Relaxed structures: KBaHgSb

In KBaHgSb, every K atom was replaced by Rb or Cs. Each began in the structure of KBaHgSb, and the atoms and the lattice relaxed within its symmetry.

KBaHgSb (F-43m), relaxed in LDA (Quantum ESPRESSO):
{"group": "F-43m", "cell": {"a": 8.041}, "sites": [["Ba", "4b", 0, 0, 0.5], ["Hg", "4c", 0.25, 0.25, 0.25], ["K", "4a", 0, 0, 0], ["Sb", "4d", 0.25, 0.25, 0.75]]}

KBaHgSb (F-43m), relaxed in vdW-DF3-opt2 (Quantum ESPRESSO):
{"group": "F-43m", "cell": {"a": 8.222}, "sites": [["Ba", "4b", 0, 0, 0.5], ["Hg", "4c", 0.25, 0.25, 0.25], ["K", "4a", 0, 0, 0], ["Sb", "4d", 0.25, 0.25, 0.75]]}

KBaHgSb (F-43m), relaxed in MS2 (GPAW):
{"group": "F-43m", "cell": {"a": 8.279}, "sites": [["Ba", "4b", 0, 0, 0.5], ["Hg", "4c", 0.25, 0.25, 0.25], ["K", "4a", 0, 0, 0], ["Sb", "4d", 0.25, 0.25, 0.75]]}

RbBaHgSb (F-43m), relaxed in PBEsol (VASP):
{"group": "F-43m", "cell": {"a": 8.304}, "sites": [["Ba", "4b", 0, 0, 0.5], ["Hg", "4c", 0.25, 0.25, 0.25], ["Rb", "4a", 0, 0, 0], ["Sb", "4d", 0.25, 0.25, 0.75]]}

RbBaHgSb (F-43m), relaxed in LDA (Quantum ESPRESSO):
{"group": "F-43m", "cell": {"a": 8.166}, "sites": [["Ba", "4b", 0, 0, 0.5], ["Hg", "4c", 0.25, 0.25, 0.25], ["Rb", "4a", 0, 0, 0], ["Sb", "4d", 0.25, 0.25, 0.75]]}

RbBaHgSb (F-43m), relaxed in vdW-DF3-opt2 (Quantum ESPRESSO):
{"group": "F-43m", "cell": {"a": 8.363}, "sites": [["Ba", "4b", 0, 0, 0.5], ["Hg", "4c", 0.25, 0.25, 0.25], ["Rb", "4a", 0, 0, 0], ["Sb", "4d", 0.25, 0.25, 0.75]]}

RbBaHgSb (F-43m), relaxed in MS2 (GPAW):
{"group": "F-43m", "cell": {"a": 8.423}, "sites": [["Ba", "4b", 0, 0, 0.5], ["Hg", "4c", 0.25, 0.25, 0.25], ["Rb", "4a", 0, 0, 0], ["Sb", "4d", 0.25, 0.25, 0.75]]}

CsBaHgSb (F-43m), relaxed in PBEsol (VASP):
{"group": "F-43m", "cell": {"a": 8.453}, "sites": [["Ba", "4b", 0, 0, 0.5], ["Cs", "4a", 0, 0, 0], ["Hg", "4c", 0.25, 0.25, 0.25], ["Sb", "4d", 0.25, 0.25, 0.75]]}

CsBaHgSb (F-43m), relaxed in LDA (Quantum ESPRESSO):
{"group": "F-43m", "cell": {"a": 8.315}, "sites": [["Ba", "4b", 0, 0, 0.5], ["Cs", "4a", 0, 0, 0], ["Hg", "4c", 0.25, 0.25, 0.25], ["Sb", "4d", 0.25, 0.25, 0.75]]}

CsBaHgSb (F-43m), relaxed in vdW-DF3-opt2 (Quantum ESPRESSO):
{"group": "F-43m", "cell": {"a": 8.524}, "sites": [["Ba", "4b", 0, 0, 0.5], ["Cs", "4a", 0, 0, 0], ["Hg", "4c", 0.25, 0.25, 0.25], ["Sb", "4d", 0.25, 0.25, 0.75]]}

CsBaHgSb (F-43m), relaxed in MS2 (GPAW):
{"group": "F-43m", "cell": {"a": 8.586}, "sites": [["Ba", "4b", 0, 0, 0.5], ["Cs", "4a", 0, 0, 0], ["Hg", "4c", 0.25, 0.25, 0.25], ["Sb", "4d", 0.25, 0.25, 0.75]]}

RbBaHgSb (F-43m), held on the lattice of KBaHgSb, relaxed in r2SCAN (VASP):
{"group": "F-43m", "cell": {"a": 8.319}, "sites": [["Ba", "4b", 0, 0, 0.5], ["Hg", "4c", 0.25, 0.25, 0.25], ["Rb", "4a", 0, 0, 0], ["Sb", "4d", 0.25, 0.25, 0.75]]}

RbBaHgSb (F-43m), held on the lattice of KBaHgSb, relaxed in PBEsol (VASP):
{"group": "F-43m", "cell": {"a": 8.175}, "sites": [["Ba", "4b", 0, 0, 0.5], ["Hg", "4c", 0.25, 0.25, 0.25], ["Rb", "4a", 0, 0, 0], ["Sb", "4d", 0.25, 0.25, 0.75]]}

RbBaHgSb (F-43m), held on the lattice of KBaHgSb, relaxed in LDA (Quantum ESPRESSO):
{"group": "F-43m", "cell": {"a": 8.041}, "sites": [["Ba", "4b", 0, 0, 0.5], ["Hg", "4c", 0.25, 0.25, 0.25], ["Rb", "4a", 0, 0, 0], ["Sb", "4d", 0.25, 0.25, 0.75]]}

RbBaHgSb (F-43m), held on the lattice of KBaHgSb, relaxed in vdW-DF3-opt2 (Quantum ESPRESSO):
{"group": "F-43m", "cell": {"a": 8.221}, "sites": [["Ba", "4b", 0, 0, 0.5], ["Hg", "4c", 0.25, 0.25, 0.25], ["Rb", "4a", 0, 0, 0], ["Sb", "4d", 0.25, 0.25, 0.75]]}

RbBaHgSb (F-43m), held on the lattice of KBaHgSb, relaxed in MS2 (GPAW):
{"group": "F-43m", "cell": {"a": 8.279}, "sites": [["Ba", "4b", 0, 0, 0.5], ["Hg", "4c", 0.25, 0.25, 0.25], ["Rb", "4a", 0, 0, 0], ["Sb", "4d", 0.25, 0.25, 0.75]]}
